Computed properties of Ca2ZnAl3 (R-3m)

Ca2ZnAl3 was built from Ca2PdAl3 (R-3m) by replacing Pd by Zn.

We optimised the atoms and lattice with plane-wave r2SCAN, keeping the symmetry. For comparison we relaxed it with PBEsol.

Computing times, on virtual CPUs of a shared AMD EPYC server
Method | k-points | One run
r2SCAN | 8×8×8 | 38 s on 1 CPU
PBEsol | 8×8×8 | 21 s on 1 CPU
r2SCAN+SOC | 8×8×8 | 61 s on 1 CPU
HSE06 | 7×7×7 | 64 s on 4 CPUs
One run is the wall time to compute the 6-atom cell from scratch, at fixed geometry with those k-points, plus any analysis of its bands, orbitals and charges, which differs between methods.

The plasma energy is the unscreened one, from the bands' slopes on the Fermi surface, which was sampled on a fine grid of its own, and not on the k-mesh. It is not the plasmon's energy, which is shifted by transitions between bands. Among metals that have been measured, Drude fits to optical data mostly come within 10% of such values for simple and noble metals. They are up to about 40% lower for transition metals and their compounds, and lower still for strongly correlated ones. The mean over directions is a root mean square. The resistivity is only the part that phonons cause in a perfect, ordered crystal, by the Boltzmann equation with harmonic phonons and no thermal expansion. In tests, half of 74 compounds measured 1.1 to 2 times r2SCAN's value, or 1.2 to 2.1 times PBEsol's, in part from their defects. A quarter measured more, carbides often several times as much, and a few about a third less than was computed. The mean over directions is the inverse of the mean conductivity, and is near a polycrystal's value.

Property | r2SCAN | PBEsol
Formation energy (eV/atom) | −0.346 | −0.326
Volume per atom (Å³) | 20.74 | 20.37
Resistivity from phonons at 300 K (mean over directions), in μΩ cm | 13.1 | 12.8
Drude plasma energy (mean over directions), in eV | 6.03 | 5.96

It has no band gap in r2SCAN. It has none in HSE06 either.

At 0 K, r2SCAN finds no imaginary vibration in a supercell of 48 atoms.

{"space_group": "R-3m (No. 166, hexagonal axes)", "abc_angstrom": [5.637, 5.637, 13.568], "angles": [90, 90, 120], "sites": [["Al", "9d", 0, 0.5, 0.5], ["Ca", "6c", 0, 0, 0.376], ["Zn", "3a", 0, 0, 0]]}